Relaxed structures: YNi3Cu2

In YNi3Cu2, every Cu atom was replaced by Zn, Ag or Au. Each began in the structure of YNi3Cu2, and the atoms and the lattice relaxed within its symmetry.

YNi3Cu2 (P6/mmm), relaxed in LDA (VASP):
{"group": "P6/mmm", "cell": {"a": 4.83, "c": 3.868}, "sites": [["Cu", "2c", "1/3", "2/3", 0], ["Ni", "3g", 0, 0.5, 0.5], ["Y", "1a", 0, 0, 0]]}

YNi3Cu2 (P6/mmm), relaxed in BEEF-vdW (VASP):
{"group": "P6/mmm", "cell": {"a": 4.985, "c": 3.998}, "sites": [["Cu", "2c", "1/3", "2/3", 0], ["Ni", "3g", 0, 0.5, 0.5], ["Y", "1a", 0, 0, 0]]}

YNi3Cu2 (P6/mmm), relaxed in r2SCAN+rVV10 (our DFT code):
{"group": "P6/mmm", "cell": {"a": 4.889, "c": 3.912}, "sites": [["Cu", "2c", "1/3", "2/3", 0], ["Ni", "3g", 0, 0.5, 0.5], ["Y", "1a", 0, 0, 0]]}

YNi3Cu2 (P6/mmm), relaxed in HISS (our DFT code):
{"group": "P6/mmm", "cell": {"a": 4.929, "c": 3.928}, "sites": [["Cu", "2c", "1/3", "2/3", 0], ["Ni", "3g", 0, 0.5, 0.5], ["Y", "1a", 0, 0, 0]]}

YNi3Zn2 (P6/mmm), relaxed in PBEsol (our DFT code):
{"group": "P6/mmm", "cell": {"a": 5.063, "c": 3.823}, "sites": [["Ni", "3g", 0, 0.5, 0.5], ["Y", "1a", 0, 0, 0], ["Zn", "2c", "1/3", "2/3", 0]]}

YNi3Zn2 (P6/mmm), relaxed in LDA (VASP):
{"group": "P6/mmm", "cell": {"a": 5.011, "c": 3.783}, "sites": [["Ni", "3g", 0, 0.5, 0.5], ["Y", "1a", 0, 0, 0], ["Zn", "2c", "1/3", "2/3", 0]]}

YNi3Zn2 (P6/mmm), relaxed in BEEF-vdW (VASP):
{"group": "P6/mmm", "cell": {"a": 5.178, "c": 3.906}, "sites": [["Ni", "3g", 0, 0.5, 0.5], ["Y", "1a", 0, 0, 0], ["Zn", "2c", "1/3", "2/3", 0]]}

YNi3Zn2 (P6/mmm), relaxed in r2SCAN+rVV10 (our DFT code):
{"group": "P6/mmm", "cell": {"a": 5.079, "c": 3.816}, "sites": [["Ni", "3g", 0, 0.5, 0.5], ["Y", "1a", 0, 0, 0], ["Zn", "2c", "1/3", "2/3", 0]]}

YNi3Zn2 (P6/mmm), relaxed in HISS (our DFT code):
{"group": "P6/mmm", "cell": {"a": 5.157, "c": 3.788}, "sites": [["Ni", "3g", 0, 0.5, 0.5], ["Y", "1a", 0, 0, 0], ["Zn", "2c", "1/3", "2/3", 0]]}

YNi3Zn2 (P6/mmm), relaxed in HSE06 (our DFT code):
{"group": "P6/mmm", "cell": {"a": 5.156, "c": 3.821}, "sites": [["Ni", "3g", 0, 0.5, 0.5], ["Y", "1a", 0, 0, 0], ["Zn", "2c", "1/3", "2/3", 0]]}

YNi3Ag2 (P6/mmm), unstable to distortion according to a learned potential, relaxed in PBEsol (our DFT code):
{"group": "P6/mmm", "cell": {"a": 5.049, "c": 4.214}, "sites": [["Ag", "2c", "1/3", "2/3", 0], ["Ni", "3g", 0, 0.5, 0.5], ["Y", "1a", 0, 0, 0]]}

YNi3Ag2 (P6/mmm), unstable to distortion according to a learned potential, relaxed in LDA (VASP):
{"group": "P6/mmm", "cell": {"a": 4.997, "c": 4.165}, "sites": [["Ag", "2c", "1/3", "2/3", 0], ["Ni", "3g", 0, 0.5, 0.5], ["Y", "1a", 0, 0, 0]]}

YNi3Ag2 (P6/mmm), unstable to distortion according to a learned potential, relaxed in BEEF-vdW (VASP):
{"group": "P6/mmm", "cell": {"a": 5.165, "c": 4.322}, "sites": [["Ag", "2c", "1/3", "2/3", 0], ["Ni", "3g", 0, 0.5, 0.5], ["Y", "1a", 0, 0, 0]]}

YNi3Ag2 (P6/mmm), unstable to distortion according to a learned potential, relaxed in r2SCAN+rVV10 (our DFT code):
{"group": "P6/mmm", "cell": {"a": 5.063, "c": 4.221}, "sites": [["Ag", "2c", "1/3", "2/3", 0], ["Ni", "3g", 0, 0.5, 0.5], ["Y", "1a", 0, 0, 0]]}

YNi3Ag2 (P6/mmm), unstable to distortion according to a learned potential, relaxed in HISS (our DFT code):
{"group": "P6/mmm", "cell": {"a": 5.11, "c": 4.23}, "sites": [["Ag", "2c", "1/3", "2/3", 0], ["Ni", "3g", 0, 0.5, 0.5], ["Y", "1a", 0, 0, 0]]}

YNi3Ag2 (P6/mmm), unstable to distortion according to a learned potential, relaxed in HSE06 (our DFT code):
{"group": "P6/mmm", "cell": {"a": 5.114, "c": 4.239}, "sites": [["Ag", "2c", "1/3", "2/3", 0], ["Ni", "3g", 0, 0.5, 0.5], ["Y", "1a", 0, 0, 0]]}

YNi3Au2 (P6/mmm), unstable to distortion according to a learned potential, relaxed in PBEsol (our DFT code):
{"group": "P6/mmm", "cell": {"a": 5.076, "c": 4.209}, "sites": [["Au", "2c", "1/3", "2/3", 0], ["Ni", "3g", 0, 0.5, 0.5], ["Y", "1a", 0, 0, 0]]}

YNi3Au2 (P6/mmm), unstable to distortion according to a learned potential, relaxed in LDA (VASP):
{"group": "P6/mmm", "cell": {"a": 5.033, "c": 4.173}, "sites": [["Au", "2c", "1/3", "2/3", 0], ["Ni", "3g", 0, 0.5, 0.5], ["Y", "1a", 0, 0, 0]]}

YNi3Au2 (P6/mmm), unstable to distortion according to a learned potential, relaxed in BEEF-vdW (VASP):
{"group": "P6/mmm", "cell": {"a": 5.181, "c": 4.314}, "sites": [["Au", "2c", "1/3", "2/3", 0], ["Ni", "3g", 0, 0.5, 0.5], ["Y", "1a", 0, 0, 0]]}

YNi3Au2 (P6/mmm), unstable to distortion according to a learned potential, relaxed in r2SCAN+rVV10 (our DFT code):
{"group": "P6/mmm", "cell": {"a": 5.091, "c": 4.213}, "sites": [["Au", "2c", "1/3", "2/3", 0], ["Ni", "3g", 0, 0.5, 0.5], ["Y", "1a", 0, 0, 0]]}

YNi3Au2 (P6/mmm), unstable to distortion according to a learned potential, relaxed in HISS (our DFT code):
{"group": "P6/mmm", "cell": {"a": 5.108, "c": 4.23}, "sites": [["Au", "2c", "1/3", "2/3", 0], ["Ni", "3g", 0, 0.5, 0.5], ["Y", "1a", 0, 0, 0]]}

YNi3Au2 (P6/mmm), unstable to distortion according to a learned potential, relaxed in HSE06 (our DFT code):
{"group": "P6/mmm", "cell": {"a": 5.119, "c": 4.238}, "sites": [["Au", "2c", "1/3", "2/3", 0], ["Ni", "3g", 0, 0.5, 0.5], ["Y", "1a", 0, 0, 0]]}

YNi3Zn2 (P6/mmm), held on the lattice of YNi3Cu2, spin-polarized, relaxed in r2SCAN (our DFT code):
{"group": "P6/mmm", "cell": {"a": 4.908, "c": 3.925}, "sites": [["Ni", "3g", 0, 0.5, 0.5], ["Y", "1a", 0, 0, 0], ["Zn", "2c", "1/3", "2/3", 0]]}

YNi3Zn2 (P6/mmm), held on the lattice of YNi3Cu2, spin-polarized, relaxed in PBEsol (our DFT code):
{"group": "P6/mmm", "cell": {"a": 4.881, "c": 3.91}, "sites": [["Ni", "3g", 0, 0.5, 0.5], ["Y", "1a", 0, 0, 0], ["Zn", "2c", "1/3", "2/3", 0]]}

YNi3Zn2 (P6/mmm), held on the lattice of YNi3Cu2, spin-polarized, relaxed in LDA (VASP):
{"group": "P6/mmm", "cell": {"a": 4.831, "c": 3.868}, "sites": [["Ni", "3g", 0, 0.5, 0.5], ["Y", "1a", 0, 0, 0], ["Zn", "2c", "1/3", "2/3", 0]]}

YNi3Zn2 (P6/mmm), held on the lattice of YNi3Cu2, spin-polarized, relaxed in BEEF-vdW (VASP):
{"group": "P6/mmm", "cell": {"a": 4.985, "c": 3.998}, "sites": [["Ni", "3g", 0, 0.5, 0.5], ["Y", "1a", 0, 0, 0], ["Zn", "2c", "1/3", "2/3", 0]]}

YNi3Zn2 (P6/mmm), held on the lattice of YNi3Cu2, spin-polarized, relaxed in r2SCAN+rVV10 (our DFT code):
{"group": "P6/mmm", "cell": {"a": 4.889, "c": 3.912}, "sites": [["Ni", "3g", 0, 0.5, 0.5], ["Y", "1a", 0, 0, 0], ["Zn", "2c", "1/3", "2/3", 0]]}

YNi3Zn2 (P6/mmm), held on the lattice of YNi3Cu2, spin-polarized, relaxed in HISS (our DFT code):
{"group": "P6/mmm", "cell": {"a": 4.929, "c": 3.928}, "sites": [["Ni", "3g", 0, 0.5, 0.5], ["Y", "1a", 0, 0, 0], ["Zn", "2c", "1/3", "2/3", 0]]}

YNi3Zn2 (P6/mmm), held on the lattice of YNi3Cu2, spin-polarized, relaxed in HSE06 (our DFT code):
{"group": "P6/mmm", "cell": {"a": 4.937, "c": 3.94}, "sites": [["Ni", "3g", 0, 0.5, 0.5], ["Y", "1a", 0, 0, 0], ["Zn", "2c", "1/3", "2/3", 0]]}
